Relaxed structures: TaV2MoO6

In TaV2MoO6, one O atom in 18 (site 2 of 2) was replaced by N or F. All runs used one cell of 30 atoms, in which the atoms and the lattice relaxed.

TaV2MoO6 (P1), spin-polarized, relaxed in r2SCAN (doubtful):
30
Lattice="2.5473 1.4713 4.887 -5.0963 -2.9447 4.8884 7.6474 -4.4225 -0.0002" pbc="T T T"
V 5.099 -2.947 2.098
Mo 2.549 -1.476 2.361
O 3.363 -6.017 3.524
O 0.763 -4.325 3.522
O 5.86 -4.327 3.521
O -1.574 -2.917 3.522
O 3.523 -2.919 3.522
O 8.62 -2.922 3.521
O 0.812 -1.597 3.524
O 5.909 -1.599 3.523
O 3.309 0.093 3.521
V 2.549 -4.421 4.559
V -0.001 0 4.559
Ta 0.001 -2.947 4.849
Ta 5.098 -2.949 4.848
O 1.768 -5.891 5.876
O -0.884 -4.364 5.877
O 4.213 -4.366 5.877
O -3.428 -3.005 5.878
O 1.669 -3.008 5.878
O 6.766 -3.01 5.877
O -0.782 -1.471 5.876
O 4.315 -1.473 5.875
O 1.663 0.054 5.876
V 5.099 -5.894 6.985
V 2.549 -1.474 6.985
Mo 2.55 -4.422 7.249
Mo -0.001 -0.002 7.248
V 0 -2.947 9.446
Ta -2.548 -1.474 9.737

TaV2MoO6 (P1), spin-polarized, relaxed in PBEsol (doubtful):
30
Lattice="2.4316 1.4041 5.0631 -4.8638 -2.808 5.0634 7.2962 -4.2135 -0.0003" pbc="T T T"
V 4.864 -2.809 2.24
Mo 2.432 -1.404 2.398
O 3.206 -5.652 3.629
O 0.798 -4.163 3.629
O 5.662 -4.164 3.629
O -1.573 -2.822 3.629
O 3.291 -2.823 3.629
O 8.155 -2.823 3.629
O 0.774 -1.439 3.629
O 5.638 -1.44 3.629
O 3.23 0.049 3.629
V 2.432 -4.213 4.788
V 0 0 4.788
Ta 0 -2.808 4.961
Ta 4.864 -2.809 4.961
O 1.631 -5.605 6.1
O -0.826 -4.211 6.1
O 4.038 -4.211 6.1
O -3.236 -2.823 6.1
O 1.628 -2.823 6.1
O 6.491 -2.824 6.099
O -0.801 -1.392 6.1
O 4.063 -1.392 6.1
O 1.606 0.002 6.1
V -2.432 -1.404 7.304
V 2.432 -1.404 7.304
Mo 2.432 -4.213 7.462
Mo 0 0 7.462
V 0 -2.808 9.851
Ta -2.432 -1.404 10.024

N substituting for O (site 2 of 2) in TaV2MoO6 (P1), 1 in 18, spin-polarized, relaxed in r2SCAN (doubtful):
30
Lattice="2.5547 1.4677 4.8546 -5.1099 -2.9617 4.8624 7.6579 -4.4176 0.0074" pbc="T T T"
V 5.117 -2.972 2.084
Mo 2.572 -1.452 2.35
O 3.31 -5.996 3.502
O 0.751 -4.306 3.472
O 5.865 -4.341 3.532
O 8.637 -2.961 3.502
O -1.545 -2.945 3.488
O 3.527 -2.913 3.501
O 0.817 -1.595 3.499
O 5.927 -1.62 3.506
O 3.369 0.117 3.477
V 2.536 -4.427 4.521
V 0.027 -0.008 4.534
Ta 0.033 -2.965 4.835
Ta 5.083 -2.953 4.832
Ta 2.532 1.385 4.881
O 1.77 -5.895 5.834
O 4.205 -4.373 5.846
O -3.405 -3.014 5.838
O -0.801 -1.478 5.817
O -0.863 -4.381 5.852
O 1.683 -3.017 5.881
O 6.756 -3.03 5.851
O 4.304 -1.46 5.857
N 1.594 0.033 5.864
V 2.506 -1.399 6.899
V 5.112 -5.885 6.956
Mo 2.565 -4.46 7.217
Mo -0.019 -0.04 7.217
V 0.026 -2.959 9.384

N substituting for O (site 2 of 2) in TaV2MoO6 (P1), 1 in 18, spin-polarized, relaxed in PBEsol (doubtful):
30
Lattice="2.4445 1.4048 5.0203 -4.8881 -2.8374 5.0283 7.3199 -4.2202 0.0093" pbc="T T T"
V 4.885 -2.815 2.212
Mo 2.453 -1.394 2.378
O 3.156 -5.658 3.597
O 0.798 -4.184 3.611
O 5.659 -4.181 3.607
O -1.56 -2.858 3.595
O 8.185 -2.859 3.625
O 3.3 -2.829 3.596
O 5.668 -1.461 3.606
O 0.782 -1.447 3.6
O 3.281 0.067 3.582
V 2.439 -4.234 4.737
V -0.001 -0.017 4.765
Ta 0.021 -2.818 4.929
Ta 4.869 -2.826 4.93
Ta 2.425 1.324 4.977
O 1.64 -5.617 6.037
O -3.225 -2.836 6.045
O -0.845 -1.415 6.048
O -0.818 -4.231 6.06
O 4.048 -4.236 6.058
O 1.644 -2.861 6.077
O 6.502 -2.844 6.065
O 4.084 -1.39 6.053
N 1.556 0.014 6.093
V 2.42 -1.372 7.218
V 4.866 -5.634 7.269
Mo 2.456 -4.26 7.42
Mo 0.003 -0.043 7.403
V 0.022 -2.837 9.774

F substituting for O (site 2 of 2) in TaV2MoO6 (P1), 1 in 18, spin-polarized, relaxed in r2SCAN (doubtful):
30
Lattice="2.5436 1.461 4.9308 -5.1765 -2.8752 4.9635 7.7319 -4.3532 -0.0591" pbc="T T T"
V 5.084 -2.943 2.109
Mo 2.571 -1.419 2.386
O 3.43 -5.772 3.405
O 5.882 -4.273 3.539
O 8.752 -2.89 3.511
O -1.567 -2.849 3.535
O 5.93 -1.573 3.506
O 3.378 0.146 3.514
O 0.757 -4.283 3.6
O 3.507 -2.88 3.572
O 0.821 -1.57 3.552
V 7.676 -4.35 4.495
V 2.523 -4.427 4.638
Ta 2.644 -6.987 4.776
Ta -0.032 -2.906 4.907
Ta 5.081 -2.89 4.856
O 6.784 -2.958 5.842
O 4.195 -4.277 5.932
O 1.649 -2.954 5.926
O -0.819 -1.423 5.922
O 4.337 -1.426 5.926
F 1.712 0.057 5.921
O 1.634 -5.778 6.007
O -0.952 -4.277 5.957
O -3.509 -2.941 5.952
V 2.611 -1.514 7.085
V -2.587 -1.436 7.061
Mo 7.665 -4.314 7.241
Mo 2.514 -4.333 7.323
V -0.051 -2.857 9.528

F substituting for O (site 2 of 2) in TaV2MoO6 (P1), 1 in 18, spin-polarized, relaxed in PBEsol (doubtful):
30
Lattice="2.4272 1.355 5.0823 -4.9379 -2.6845 5.1205 7.4781 -4.2362 -0.0536" pbc="T T T"
V 4.952 -2.874 2.22
Mo 2.471 -1.389 2.407
O 3.366 -5.49 3.582
O 5.789 -4.155 3.618
O 8.376 -2.866 3.558
O 3.353 -2.785 3.639
O -1.534 -2.72 3.629
O 5.71 -1.471 3.591
O 0.806 -1.424 3.636
O 3.285 0.055 3.643
O 0.867 -4.134 3.707
V 7.426 -4.231 4.705
V 2.506 -4.203 4.84
Ta 2.586 -6.75 4.909
Ta 4.909 -2.84 4.946
Ta 0.002 -2.778 4.996
O 6.574 -2.865 6.041
O 1.602 -5.531 6.148
O 1.644 -2.776 6.126
O -3.317 -2.742 6.145
O 4.124 -1.426 6.11
O -0.821 -1.342 6.109
O 4.103 -4.193 6.165
O -0.858 -4.122 6.17
F 1.651 -0.044 6.153
V -2.426 -1.372 7.347
Mo 7.364 -4.191 7.449
V 2.569 -1.54 7.386
Mo 2.446 -4.125 7.497
V -0.017 -2.737 9.895
